Relaxed structures: Hf2TiCN2

Films of Hf2TiCN2 with (010) faces were cut to different thicknesses. Each has the bulk's composition, and bare surfaces. Indices refer to the conventional cell of the ordered crystal (Imm2). The in-plane lattice was held at the bulk's, and all atoms relaxed.

The (010) surface of Hf2TiCN2 (Imm2), 11.3 Å film, relaxed in PBE:
30
Lattice="3.178 0 0 0 9.5285 0 0 0 22.0193" pbc="T T F"
N 0 0.03 6.475
N 0 3.182 6.502
C 0 6.282 6.468
Hf 1.589 1.615 6.577
Hf 1.589 7.91 6.595
Ti 1.589 4.798 6.678
C 1.589 1.539 8.729
N 1.589 7.967 8.726
Ti 0 0.047 8.771
Hf 0 3.166 8.792
N 1.589 4.774 8.772
Hf 0 6.335 8.777
N 0 0.01 11.01
Hf 1.589 1.556 11.01
N 0 3.19 11.01
Ti 1.589 4.824 11.01
C 0 6.306 11.01
Hf 1.589 7.932 11.01
Ti 0 0.047 13.249
Hf 0 3.166 13.228
N 1.589 4.774 13.248
Hf 0 6.335 13.242
C 1.589 1.539 13.291
N 1.589 7.967 13.293
Ti 1.589 4.798 15.341
Hf 1.589 1.615 15.442
Hf 1.589 7.91 15.425
N 0 0.03 15.545
N 0 3.182 15.518
C 0 6.282 15.551
